Relaxed structures from a DFT study of As on Pb's site in Pb2ZrTiO6 (R3m)

They can include metastable forms and reference structures, such as a clean host or a free molecule. Learned potentials proposed many of the starting structures, and made any amorphous part.

A periodic cell (AsO36Pb11Ti6Zr6, charge -1), relaxed in DD-RSH-CAM:
60
Lattice="5.7339 -6.621 -4.7477 -2.867 8.2762 -4.7477 5.7339 6.621 4.7477" pbc="T T T"
As 2.833 1.468 -9.013
O 3.122 0.236 -7.621
O 4.394 2.576 -6.952
Ti 2.94 1.674 -6.026
O 5.666 -1.661 -5.368
O 6.99 5.515 -5.444
O 4.288 5.658 -5.371
O 1.453 5.801 -5.333
O 2.656 3.221 -5.095
O 4.134 0.757 -5.025
Pb 5.71 3.48 -4.961
Pb 2.996 -1.622 -4.757
Zr 8.544 5.114 -4.053
Zr 5.83 0.051 -3.871
Zr 2.892 4.969 -3.888
O 7.413 8.952 -3.102
O 4.345 -0.969 -2.882
O 7.227 -1.044 -2.882
O 4.385 4.115 -2.853
O 7.18 4.133 -2.862
O 1.249 4.226 -2.865
O 2.798 6.731 -2.886
O 1.491 9.115 -2.939
O 5.75 1.706 -2.791
O 4.292 9.018 -2.85
Pb 8.623 2.082 -2.558
Pb 5.665 -3.096 -2.453
Pb 3.106 1.618 -2.418
Pb 0.132 6.378 -2.448
Pb 5.66 6.705 -2.331
Ti 2.81 -1.722 -1.537
Ti 8.57 -1.544 -1.527
Ti 0.026 3.237 -1.512
Ti 5.766 3.362 -1.525
Ti 2.866 8.264 -1.491
O 8.495 -0.081 -0.56
O 3.046 -0.016 -0.612
O 1.438 2.546 -0.581
O 4.387 2.529 -0.615
O 7.212 2.535 -0.566
O 10.008 2.535 -0.647
O 5.702 4.979 -0.554
O 1.41 7.443 -0.595
O 4.266 7.448 -0.57
O 7.088 7.412 -0.617
O 2.825 9.889 -0.584
O 4.4 12.407 -0.53
Pb 5.527 0.037 -0.037
Pb 2.921 4.737 -0.042
Pb 5.709 9.956 -0.021
Zr 8.559 1.647 0.794
Zr 2.475 1.385 0.888
Zr 5.755 6.582 0.949
O 2.915 3.243 1.684
O 5.725 8.403 1.839
O 4.263 10.703 1.762
O 8.702 3.361 1.871
O 4.212 5.64 1.871
O 7.341 5.779 1.871
Pb 5.275 3.076 2.057

A periodic cell (AsO36Pb11Ti6Zr6, net moment 1 μB), relaxed in DD-RSH-CAM:
60
Lattice="5.7339 -6.621 -4.7477 -2.867 8.2762 -4.7477 5.7339 6.621 4.7477" pbc="T T T"
As 2.869 1.648 -8.826
O 4.104 2.353 -7.752
Ti 2.856 1.653 -6.038
O 7.139 5.726 -5.361
O 5.735 -1.663 -5.338
O 4.274 0.813 -5.304
O 2.86 3.279 -5.283
O 1.432 5.81 -5.346
O 4.301 5.792 -5.342
Pb 2.897 -1.702 -4.725
Pb -0.021 3.332 -4.717
Pb 5.75 3.404 -4.73
Zr 5.75 0.038 -3.884
Zr 8.616 4.927 -3.947
Zr 2.853 4.992 -3.905
O 8.604 6.822 -3.023
O 7.364 8.967 -3
O 4.245 -0.918 -2.905
O 7.208 -0.927 -2.881
O 5.727 1.757 -2.89
O 7.136 4.116 -2.912
O 1.316 4.158 -2.895
O 4.369 4.157 -2.917
O 2.862 6.71 -2.86
O 1.5 9.027 -2.851
O 4.239 9.02 -2.848
Pb 5.776 -3.069 -2.457
Pb 8.614 1.699 -2.361
Pb 0.149 6.487 -2.406
Pb 5.567 6.544 -2.368
Pb 2.887 1.663 -2.335
Ti 2.855 -1.64 -1.485
Ti 8.634 -1.633 -1.474
Ti 0.007 3.261 -1.47
Ti 5.741 3.347 -1.547
Ti 2.864 8.292 -1.487
O 2.885 -0.03 -0.605
O 8.586 -0.035 -0.587
O 1.431 2.517 -0.586
O 10.026 2.524 -0.584
O 5.693 5.021 -0.551
O 1.447 7.418 -0.58
O 4.276 7.445 -0.562
O 2.867 9.911 -0.565
O 4.331 12.354 -0.62
O 4.235 2.382 -0.523
O 7.229 2.377 -0.524
O 7.171 7.455 -0.538
Pb 5.74 0.09 0
Pb 2.867 4.95 0.014
Zr 8.554 1.662 0.849
Zr 2.921 1.668 0.858
Zr 5.724 6.619 0.919
O 8.626 3.38 1.846
O 4.373 10.747 1.846
O 2.815 3.371 1.864
O 4.209 5.692 1.872
O 7.238 5.688 1.858
O 5.721 8.406 1.859
Pb 5.76 3.437 2.312
